Relaxed structures: WSiC2

The amount of Sb in WSiC2 was varied, by putting it in place of one W atom (site 2 of 4) in cells of 64 and 16 atoms. In each cell the atoms and the lattice relaxed.

WSiC2 (R3m), relaxed in HSE06:
{"group": "R3m", "cell": {"a": 3.096, "c": 66.184}, "sites": [["C", "3a", 0, 0, 0.0978], ["C", "3a", 0, 0, 0.2558], ["C", "3a", 0, 0, 0.3398], ["C", "3a", 0, 0, 0.4757], ["C", "3a", 0, 0, 0.5513], ["C", "3a", 0, 0, 0.7197], ["C", "3a", 0, 0, 0.8466], ["C", "3a", 0, 0, 0.9684], ["Si", "3a", 0, 0, 0.5045], ["Si", "3a", 0, 0, 0.5803], ["Si", "3a", 0, 0, 0.8756], ["Si", "3a", 0, 0, 0.9981], ["W", "3a", 0, 0, 0.128], ["W", "3a", 0, 0, 0.2877], ["W", "3a", 0, 0, 0.3718], ["W", "3a", 0, 0, 0.7499]]}

Sb substituting for W (site 2 of 4) in WSiC2 (R3m), 6.25% Sb, relaxed in r2SCAN:
{"group": "R3m", "cell": {"a": 6.248, "c": 66.178}, "sites": [["C", "3a", 0, 0, 0.097], ["C", "3a", 0, 0, 0.2539], ["C", "3a", 0, 0, 0.3392], ["C", "3a", 0, 0, 0.4763], ["C", "3a", 0, 0, 0.5511], ["C", "3a", 0, 0, 0.7169], ["C", "3a", 0, 0, 0.8462], ["C", "3a", 0, 0, 0.9704], ["C", "9b", 0.0007, 0.5003, 0.2559], ["C", "9b", 0.0008, 0.5004, 0.551], ["C", "9b", 0.0011, 0.5005, 0.8464], ["C", "9b", 0.0023, 0.5011, 0.4751], ["C", "9b", 0.0033, 0.5017, 0.3405], ["C", "9b", 0.1712, 0.3425, 0.0542], ["C", "9b", 0.1775, 0.355, 0.4309], ["C", "9b", 0.182, 0.364, 0.3023], ["Sb", "3a", 0, 0, 0.2865], ["Si", "3a", 0, 0, 0.5045], ["Si", "3a", 0, 0, 0.5802], ["Si", "3a", 0, 0, 0.875], ["Si", "3a", 0, 0, 0.9996], ["Si", "9b", 0.0002, 0.5001, 0.8752], ["Si", "9b", 0.0071, 0.5036, 0.5798], ["Si", "9b", 0.1667, 0.3334, 0.8371], ["Si", "9b", 0.1675, 0.335, 0.3318], ["W", "3a", 0, 0, 0.1274], ["W", "3a", 0, 0, 0.3721], ["W", "3a", 0, 0, 0.7479], ["W", "9b", 0.008, 0.504, 0.1277], ["W", "9b", 0.1714, 0.3427, 0.0844], ["W", "9b", 0.1723, 0.3445, 0.6217], ["W", "9b", 0.1757, 0.3513, 0.7058]]}

Sb substituting for W (site 2 of 4) in WSiC2 (R3m), 6.25% Sb, relaxed in PBEsol:
{"group": "R3m", "cell": {"a": 6.222, "c": 66.17}, "sites": [["C", "3a", 0, 0, 0.0971], ["C", "3a", 0, 0, 0.254], ["C", "3a", 0, 0, 0.3393], ["C", "3a", 0, 0, 0.4763], ["C", "3a", 0, 0, 0.5511], ["C", "3a", 0, 0, 0.7167], ["C", "3a", 0, 0, 0.8462], ["C", "3a", 0, 0, 0.9704], ["C", "9b", 0.0008, 0.5004, 0.256], ["C", "9b", 0.0008, 0.5004, 0.5511], ["C", "9b", 0.0012, 0.5006, 0.8464], ["C", "9b", 0.0027, 0.5014, 0.4752], ["C", "9b", 0.0033, 0.5017, 0.3406], ["C", "9b", 0.1715, 0.3431, 0.0542], ["C", "9b", 0.1783, 0.3565, 0.4309], ["C", "9b", 0.1824, 0.3647, 0.3023], ["Sb", "3a", 0, 0, 0.2865], ["Si", "3a", 0, 0, 0.5045], ["Si", "3a", 0, 0, 0.5802], ["Si", "3a", 0, 0, 0.875], ["Si", "3a", 0, 0, 0.9995], ["Si", "9b", 0.0002, 0.5001, 0.8753], ["Si", "9b", 0.0072, 0.5036, 0.5799], ["Si", "9b", 0.1667, 0.3334, 0.8372], ["Si", "9b", 0.1676, 0.3352, 0.3318], ["W", "3a", 0, 0, 0.1275], ["W", "3a", 0, 0, 0.3718], ["W", "3a", 0, 0, 0.7476], ["W", "9b", 0.0078, 0.5039, 0.1277], ["W", "9b", 0.1715, 0.3429, 0.0843], ["W", "9b", 0.172, 0.3441, 0.6215], ["W", "9b", 0.1759, 0.3519, 0.7056]]}

Sb substituting for W (site 2 of 4) in WSiC2 (R3m), 25% Sb, relaxed in r2SCAN (doubtful):
16
Lattice="1.577 2.7314 0 -1.577 2.7314 0 0 -1.8209 22.0783" pbc="T T T"
C 0 1.821 0.478
W 0 1.821 2.627
C 0 3.642 3.55
W 0 3.642 5.56
C 0 0 6.462
W 0 0 8.459
C 0 1.821 9.386
Si 0 1.821 11.257
C 0 3.642 11.875
Si 0 3.642 13.763
C 0 1.821 14.392
Si 0 1.821 16.273
C 0 0 16.855
Sb 0 0 19.086
C 0 3.642 20.116
Si 0 -1.821 22.072

Sb substituting for W (site 2 of 4) in WSiC2 (R3m), 25% Sb, relaxed in PBEsol:
16
Lattice="1.5713 2.7215 0 -1.5713 2.7215 0 0 -1.8143 22.069" pbc="T T T"
C 0 1.814 0.483
W 0 1.814 2.613
C 0 3.629 3.544
W 0 3.629 5.548
C 0 0 6.458
W 0 0 8.455
C 0 1.814 9.382
Si 0 1.814 11.258
C 0 3.629 11.873
Si 0 3.629 13.763
C 0 1.814 14.39
Si 0 1.814 16.27
C 0 0 16.857
Sb 0 0 19.071
C 0 3.629 20.111
Si 0 3.629 22.059

Sb substituting for W (site 2 of 4) in WSiC2 (R3m), 25% Sb, relaxed in HSE06:
16
Lattice="1.5729 2.7243 0 -1.5729 2.7243 0 0 -1.8162 21.9575" pbc="T T T"
C 0 1.816 0.446
W 0 1.816 2.602
C 0 3.632 3.537
W 0 3.632 5.53
C 0 0 6.43
W 0 0 8.412
C 0 1.816 9.332
Si 0 1.816 11.199
C 0 3.632 11.817
Si 0 3.632 13.698
C 0 1.816 14.329
Si 0 1.816 16.199
C 0 0 16.796
Sb 0 0 18.974
C 0 3.632 19.967
Si 0 3.632 21.947
